Relaxed structures: V6Ni16Si7

In V6Ni16Si7, one Si atom in 7 (site 2 of 2) was replaced by Zn, Ge or Sb. All runs used one cell of 29 atoms, in which the atoms and the lattice relaxed.

Zn substituting for Si (site 2 of 2) in V6Ni16Si7 (Fm-3m), 1 in 7, spin-polarized, relaxed in PBE (Quantum ESPRESSO):
{"group": "Fm-3m", "cell": {"a": 11.093}, "sites": [["Ni", "32f", 0.1197, 0.1197, 0.3803], ["Ni", "32f", 0.1655, 0.1655, 0.1655], ["Si", "24d", 0, 0.25, 0.25], ["V", "24e", 0, 0, 0.1892], ["Zn", "4b", 0, 0, 0.5]]}

Ge substituting for Si (site 2 of 2) in V6Ni16Si7 (Fm-3m), 1 in 7, spin-polarized, relaxed in PBE (Quantum ESPRESSO):
{"group": "Fm-3m", "cell": {"a": 11.104}, "sites": [["Ge", "4b", 0, 0, 0.5], ["Ni", "32f", 0.1189, 0.1189, 0.3811], ["Ni", "32f", 0.1658, 0.1658, 0.1658], ["Si", "24d", 0, 0.25, 0.25], ["V", "24e", 0, 0, 0.1853]]}

Sb substituting for Si (site 2 of 2) in V6Ni16Si7 (Fm-3m), 1 in 7, spin-polarized, relaxed in PBE (Quantum ESPRESSO):
{"group": "Fm-3m", "cell": {"a": 11.203}, "sites": [["Ni", "32f", 0.123, 0.123, 0.377], ["Ni", "32f", 0.1649, 0.1649, 0.1649], ["Sb", "4b", 0, 0, 0.5], ["Si", "24d", 0, 0.25, 0.25], ["V", "24e", 0, 0, 0.182]]}
